Monoclinic CsRb3Pb4I12 from first principles

This crystal was derived from CsPbI3 (Pnma) by replacing 75% of the Cs by Rb in an ordered pattern.

Structure relaxed by PBEsol in a DFT program. Also run on that structure: the hybrid HSE06 and the hybrid r2SCANh+SOC.

Computing times, on virtual CPUs of a shared AMD EPYC server
Method | k-points | One run
PBEsol | 2×4×1 | 46 s on 2 CPUs
r2SCAN | 2×4×1 | 52 s on 2 CPUs
HSE06 | 1×2×1 | 49 s on 2 CPUs
r2SCANh+SOC | 1×2×1 | 1.8 min on 12 CPUs
One run is the wall time to compute the 20-atom cell from scratch, at fixed geometry with those k-points, plus any analysis of its bands, orbitals and charges, which differs between methods.

The formation energy's elemental references include the I2 molecule. r2SCANh is a global hybrid on r2SCAN.

The crystal is monoclinic (Pm). Its primitive cell in POSCAR format:
CsRb3Pb4I12
1.0
10.3306 0 -0.0007
0 4.7327 0
-0.0011 0 17.3254
I Rb Cs Pb
12 3 1 4
Direct
0.7013 0.25 0.2811
0.309 0.75 0.7133
0.7914 0.75 0.7803
0.2016 0.25 0.2214
0.8389 0.25 0.0069
0.1532 0.75 0.0011
0.6561 0.75 0.5061
0.3447 0.25 0.49
0.9742 0.25 0.6127
0.0272 0.75 0.385
0.5301 0.75 0.1153
0.4658 0.25 0.8869
0.5777 0.25 0.6723
0.4269 0.75 0.325
0.9238 0.75 0.1753
0.0796 0.25 0.827
0.835 0.25 0.4403
0.1675 0.75 0.5568
0.6603 0.75 0.9402
0.3356 0.25 0.0629

Band gap (eV): PBEsol gives 2.33, HSE06 gives 3.13, r2SCANh+SOC gives 2.57
Formation energy (eV/atom): PBEsol gives −1.185
Volume per atom (Å³): PBEsol gives 42.35
Bulk modulus (GPa): PBEsol gives 14

In PBEsol the gap is nearly direct; the valence edge is mainly I p; the conduction edge is mainly Pb p. The machine-learned potential MACE-MPA-0 disagrees on the volume per atom, giving 46.96 Å³.

At 0 K, PBEsol finds a vibration that is very soft or unstable.